Relaxed structures: CaPdZn11

One point defect at a time was put into CaPdZn11: Zn vacancy (site 4 of 7); Zn vacancy (site 6 of 7). The perfect cell has 26 atoms. Its lattice was held, and the atoms relaxed.

A neutral Zn vacancy (site 4 of 7) in CaPdZn11 (P-1), 26-atom cell, relaxed in r2SCAN:
25
Lattice="-2.6963 -0.0015 -6.2032 -2.5461 6.3356 0.0293 7.4781 -0.0057 -6.3099" pbc="T T T"
Zn 4.819 2.203 -10.312
Zn 2.053 4.014 -10.234
Pd 1.072 6.313 -9.378
Zn 1.052 0.042 -9.348
Zn 2.505 2.214 -8.465
Zn -0.232 4.111 -8.429
Zn 4.977 1.379 -7.664
Zn 2.377 4.907 -7.651
Zn -0.21 1.442 -7.581
Zn -2.717 4.907 -7.61
Zn 3.675 3.158 -6.281
Ca 2.339 0.007 -6.225
Zn 1.09 3.198 -6.242
Ca -5.202 6.293 -6.167
Zn -3.938 3.223 -6.12
Zn -1.467 3.276 -6.138
Zn -0.149 1.442 -4.856
Zn 4.982 1.415 -4.928
Zn 2.384 4.942 -4.898
Zn 2.371 2.248 -4.026
Zn -0.185 4.117 -3.985
Zn -3.846 6.178 -3.192
Pd 1.192 0.018 -3.139
Zn -0.015 2.21 -2.206
Zn -2.452 4.096 -2.215

A neutral Zn vacancy (site 4 of 7) in CaPdZn11 (P-1), 26-atom cell, relaxed in PBEsol:
25
Lattice="-2.6823 -0.0015 -6.1675 -2.5348 6.2995 0.03 7.446 -0.006 -6.2765" pbc="T T T"
Zn 4.794 2.188 -10.255
Zn 2.073 3.995 -10.182
Zn 1.05 0.036 -9.297
Pd 1.068 6.278 -9.325
Zn 2.467 2.192 -8.412
Zn -0.215 4.092 -8.378
Zn 4.96 1.37 -7.625
Zn 2.368 4.897 -7.591
Zn -0.208 1.427 -7.53
Zn -2.703 4.895 -7.549
Zn 3.659 3.137 -6.254
Ca 2.336 0.006 -6.19
Zn 1.088 3.176 -6.205
Zn -3.921 3.221 -6.076
Zn -1.458 3.264 -6.096
Ca -5.18 6.259 -6.134
Zn 4.961 1.391 -4.919
Zn 2.379 4.915 -4.877
Zn -0.146 1.419 -4.839
Zn 2.372 2.233 -4.007
Zn -0.189 4.097 -3.96
Zn -3.83 6.13 -3.191
Pd 1.189 0.02 -3.122
Zn -0.017 2.194 -2.187
Zn -2.451 4.076 -2.207

A neutral Zn vacancy (site 6 of 7) in CaPdZn11 (P-1), 26-atom cell, relaxed in r2SCAN:
25
Lattice="-2.6963 -0.0015 -6.2032 -2.5461 6.3356 0.0293 7.4781 -0.0057 -6.3099" pbc="T T T"
Ca 4.762 0.052 -12.439
Zn 2.245 4.105 -10.265
Pd 1.021 6.3 -9.311
Zn 2.436 2.219 -8.496
Zn -0.2 4.082 -8.443
Zn 4.927 1.391 -7.664
Zn -0.207 1.388 -7.587
Zn -2.711 4.933 -7.583
Zn 2.384 4.904 -7.633
Ca 2.409 -0.002 -6.267
Zn 1.125 3.158 -6.276
Zn 3.67 3.151 -6.289
Zn -3.961 3.151 -6.188
Zn -1.431 3.176 -6.204
Zn -2.705 4.945 -4.87
Zn 2.421 4.915 -4.885
Zn -0.115 1.441 -4.848
Zn 4.979 1.469 -4.838
Zn 2.38 2.214 -4.041
Zn -0.153 4.073 -4.032
Zn 3.73 0.001 -3.172
Zn -1.365 0.02 -3.121
Pd -1.36 6.29 -3.12
Zn -0.008 2.215 -2.222
Zn -2.544 4.127 -2.173

A neutral Zn vacancy (site 6 of 7) in CaPdZn11 (P-1), 26-atom cell, relaxed in PBEsol:
25
Lattice="-2.6823 -0.0015 -6.1675 -2.5348 6.2995 0.03 7.446 -0.006 -6.2765" pbc="T T T"
Ca 4.748 0.046 -12.378
Zn 2.243 4.086 -10.209
Pd 1.018 6.262 -9.262
Zn 2.429 2.205 -8.449
Zn -0.192 4.061 -8.393
Zn 4.903 1.38 -7.616
Zn 2.374 4.892 -7.577
Zn -0.201 1.376 -7.539
Zn -2.698 4.91 -7.527
Zn 3.656 3.136 -6.251
Ca 2.397 -0.002 -6.233
Zn 1.123 3.141 -6.24
Zn -1.422 3.155 -6.165
Zn -3.939 3.13 -6.145
Zn 2.41 4.897 -4.868
Zn -0.109 1.423 -4.83
Zn 4.958 1.444 -4.826
Zn -2.69 4.923 -4.844
Zn 2.376 2.197 -4.021
Zn -0.158 4.055 -4.009
Zn 3.712 -0.002 -3.154
Zn -1.363 0.032 -3.108
Pd -1.357 6.257 -3.094
Zn -0.007 2.201 -2.205
Zn -2.539 4.087 -2.176
